V3SbO6 (R3)

The starting structure is that of Ni3TeO6 (R3), with Ni replaced by V, and Te replaced by Sb.

Method
VASP relaxed the atoms and the lattice in PBE+U, with PBE PAW potentials (O, V_pv, Sb), a 520 eV cutoff, Gaussian smearing of 0.05 eV, U = 3.25 eV on V d and 5×5×5 k-points along the computed cell's own vectors. r2SCAN was run once at that geometry, with no U, from the same starting spins. The spins are collinear and spin–orbit coupling is left out, so no moment has an orbital part. An atom's moment is the part within a sphere round it, so the atoms' moments needn't add up to the cell's. In a test, such moments on V to Ni lay typically 0.2 to 0.4 μB from measured ordered moments. In a test, a search of spin orders like the one below ended with antiparallel spins for three in four known antiferromagnets, and with parallel ones for seven in eight ferromagnets.

Computing times, on virtual CPUs of a shared server
Method | k-points | Work | Runs | Total CPU time
PBE+U (VASP) | 5×5×5 | 1 cell of 10 atoms, relaxed | 10 | 48 min
r2SCAN (VASP) | 5×5×5 | 1 cell of 10 atoms, fixed geometry | 1 | 48 min
A total includes any relaxation, mostly from another method's geometry, and further runs for band edges, spin states, other properties or references, whose cells and meshes can differ.

The PBE+U formation energy is against the pure elements, each relaxed by the same method but with no U on V. It includes the fitted corrections of Wang et al. (2021) that the Materials Project uses: −0.687 eV for each O and −1.700 eV for each V. In a test on known compounds, such values lay typically 0.05 eV per atom from measured enthalpies, and over 0.18 in one case of ten. It doesn't show whether the crystal is stable against other compounds.

Structure
The crystal is trigonal, R3 (No. 146, hexagonal axes), with a = 5.274 Å, c = 14.521 Å. These and the sites are of the conventional cell, and the computed one has 10 atoms.

Element | Site | Position | Spin moment in PBE+U (μB) | Spin moment in r2SCAN (μB)
O | 9b | 0.3111, 0.2972, 0.1086 | −0.01 | −0.01
O | 9b | 0.0297, 0.3716, 0.2852 | 0.00 | 0.00
V | 3a | 0, 0, 0.0139 | 1.89 | 1.94
V | 3a | 0, 0, 0.2138 | −2.59 | −2.43
V | 3a | 0, 0, 0.5117 | 2.63 | 2.43
Sb | 3a | 0, 0, 0.7108 | 0.01 | 0.02

Results
Property | Method and value
Net spin moment of the 10-atom cell | PBE+U gives 2.00 μB, r2SCAN gives 2.08 μB
Formation energy | PBE+U gives −2.187 eV/atom
Volume | PBE+U gives 11.66 Å³ per atom

In PBE+U the state given has antiparallel spins that don't cancel, and a gap at the computed k-points. Its spins started with sizes of 3 μB on V. The crystal was first relaxed from a start with parallel spins, and two other patterns of signs were then tried at that geometry. The lower lay 58 meV per atom of V below the first state, so it was relaxed in its turn and is the one given. The first had parallel spins, with a net moment of 8.00 μB for this cell. An order that wasn't tried may lie lower. The relaxation kept the symmetry of the atoms and their starting spins. Any distortions of under 0.02 Å were then averaged out.